Relaxed structures: HfO2

Films of HfO2 with (010) faces were cut to different thicknesses. Each has the bulk's composition, and bare surfaces. The in-plane lattice was held at the bulk's, and all atoms relaxed.

The (010) surface of HfO2 (P21/c), 5.2 Å film, relaxed in PBE:
12
Lattice="5.3525 0.0001 0 -0.8662 5.0881 0 0 0 17.7645" pbc="T T F"
O 1.676 0.587 6.813
Hf 3.451 1.418 6.828
O 4.886 2.734 7.513
O 2.396 2.797 7.732
O 4.327 0.282 8.118
Hf 0.834 1.496 8.49
Hf 3.653 3.592 9.274
O 0.159 4.807 9.647
O 2.09 2.291 10.033
O -0.4 2.354 10.252
Hf 1.036 3.67 10.936
O 2.81 4.501 10.951

The (010) surface of HfO2 (P21/c), 7.8 Å film, relaxed in PBE:
18
Lattice="5.3525 0.0001 0 -0.8662 5.0881 0 0 0 20.3703" pbc="T T F"
O 1.724 0.578 6.827
Hf 3.471 1.458 6.796
O -0.438 2.718 7.526
O 2.39 2.77 7.787
O 4.405 0.247 7.965
Hf 0.874 1.432 8.536
Hf 3.692 3.64 9.19
O 0.125 4.732 9.647
O 2.224 2.237 10.181
O 4.9 2.237 10.189
O 2.801 4.732 10.723
Hf 1.015 3.639 11.18
Hf 3.551 1.432 11.834
O 1.728 0.247 12.405
O -0.286 2.77 12.583
O 2.239 2.718 12.844
O 4.4 0.578 13.543
Hf 0.795 1.458 13.574

The (010) surface of HfO2 (P21/c), 10.4 Å film, relaxed in PBE:
24
Lattice="5.3525 0.0001 0 -0.8662 5.0881 0 0 0 22.9761" pbc="T T F"
Hf 3.45 1.444 6.789
O 1.713 0.552 6.854
O -0.46 2.702 7.546
O 2.364 2.766 7.758
O 4.392 0.239 7.952
Hf 0.86 1.429 8.55
Hf 3.653 3.628 9.172
O 0.069 4.732 9.664
O 2.173 2.259 10.167
O 4.869 2.254 10.24
O 2.728 4.739 10.634
Hf 0.954 3.689 11.234
Hf 3.532 1.399 11.742
O 1.758 0.349 12.342
O -0.383 2.834 12.736
O 2.313 2.829 12.81
O 4.417 0.356 13.312
Hf 0.833 1.46 13.804
Hf 3.626 3.66 14.426
O 0.094 4.849 15.024
O 2.123 2.322 15.218
O -0.406 2.386 15.43
O 2.773 4.536 16.122
Hf 1.036 3.644 16.187
